Relaxed structures: MgZnO2

One point defect at a time was put into MgZnO2: O vacancy (next to 6 Zn); Mg-on-Zn antisite (site 1 of 2). The perfect cell has 48 atoms. Its lattice was held, and the atoms relaxed.

MgZnO2 (P-3m1), relaxed in PBEsol (VASP):
{"group": "P-3m1", "cell": {"a": 3.001, "c": 14.693}, "sites": [["Mg", "1b", 0, 0, 0.5], ["Mg", "2d", "1/3", "2/3", 0.335], ["O", "2c", 0, 0, 0.2545], ["O", "2d", "1/3", "2/3", 0.0846], ["O", "2d", "1/3", "2/3", 0.5824], ["Zn", "1a", 0, 0, 0], ["Zn", "2d", "1/3", "2/3", 0.831]]}

A neutral O vacancy (next to 6 Zn) in MgZnO2 (P-3m1), 48-atom cell, relaxed in PBEsol (VASP):
{"group": "P3m1", "cell": {"a": 6.002, "c": 14.693}, "sites": [["Mg", "1a", 0, 0, 0.3352], ["Mg", "1b", "1/3", "2/3", 0.665], ["Mg", "1c", "2/3", "1/3", 0.4999], ["Mg", "3d", 0.1668, 0.3337, 0.4997], ["Mg", "3d", 0.3339, 0.1669, 0.6653], ["Mg", "3d", 0.5011, 0.0023, 0.3339], ["O", "1a", 0, 0, 0.5825], ["O", "1b", "1/3", "2/3", 0.4168], ["O", "1b", "1/3", "2/3", 0.9187], ["O", "1c", "2/3", "1/3", 0.2517], ["O", "1c", "2/3", "1/3", 0.7465], ["O", "3d", 0.1666, 0.3331, 0.254], ["O", "3d", 0.1668, 0.3336, 0.7459], ["O", "3d", 0.3328, 0.1664, 0.9159], ["O", "3d", 0.3335, 0.1668, 0.4171], ["O", "3d", 0.5, 0, 0.5824], ["O", "3d", 0.5001, 0.0001, 0.0846], ["Zn", "1a", 0, 0, 0.8305], ["Zn", "1b", "1/3", "2/3", 0.1692], ["Zn", "1c", "2/3", "1/3", 0.9994], ["Zn", "3d", 0.0029, 0.5015, 0.8321], ["Zn", "3d", 0.1605, 0.321, 0.0033], ["Zn", "3d", 0.322, 0.161, 0.1659]]}

A neutral Mg-on-Zn antisite (site 1 of 2) in MgZnO2 (P-3m1), 48-atom cell, relaxed in PBEsol (VASP):
{"group": "P-3m1", "cell": {"a": 6.002, "c": 14.693}, "sites": [["Mg", "1a", 0, 0, 0], ["Mg", "1b", 0, 0, 0.5], ["Mg", "2d", "1/3", "2/3", 0.3348], ["Mg", "3f", 0, 0.5, 0.5], ["Mg", "6i", 0.1668, 0.3336, 0.6652], ["O", "2c", 0, 0, 0.2544], ["O", "2d", "1/3", "2/3", 0.0847], ["O", "2d", "1/3", "2/3", 0.5825], ["O", "6i", 0.0003, 0.5001, 0.7459], ["O", "6i", 0.1653, 0.3305, 0.9164], ["O", "6i", 0.1667, 0.3334, 0.4174], ["Zn", "2d", "1/3", "2/3", 0.8328], ["Zn", "3e", 0, 0.5, 0], ["Zn", "6i", 0.1667, 0.3335, 0.1691]]}
